TiGaAs (Fdd2)

TiGaAs was derived from TiGaSb (Fdd2; itself made from TiSi2 by substitution) by replacing Sb by As.

PBEsol: plane-wave DFT (VASP), gave the structure
PET-MAD-S 1.6: machine-learned potential, relaxed for itself

Computing times, on virtual CPUs of a shared server
Method | k-points | One run
PBEsol (VASP) | 10×10×10 | 3.5 min on 2 CPUs
r2SCAN (VASP) | 10×10×10 | 3.6 min on 6 CPUs
PET-MAD-S 1.6 | n/a | under 1 s on 1 CPU
One run is the wall time to compute the 6-atom cell from scratch, at fixed geometry with those k-points, plus any analysis of its bands, orbitals and charges, which differs between methods.

The density of states is a broadened average over interpolated bands, and can be 20% or more from the value at the Fermi level itself.

{"space_group": "Fdd2 (No. 43)", "abc_angstrom": [5.015, 8.763, 8.506], "angles": [90, 90, 90], "sites": [["Ti", "8a", 0, 0, 0.7479], ["Ga", "8a", 0, 0, 0.0814], ["As", "8a", 0, 0, 0.4206]]}

At 0 K, PET-MAD-S 1.6 finds no imaginary vibration in a supercell of 48 atoms.

Method | Formation energy (eV/atom) | Volume per atom (Å³) | Bulk modulus (GPa) | Density of states at E_F (states/eV per atom)
PBEsol | −0.588 | 15.57 | n/a | 0.34
PET-MAD-S 1.6 | −0.579 | 16.03 | 106 | n/a

It has no band gap in PBEsol, and the states at the Fermi level are mainly Ti d.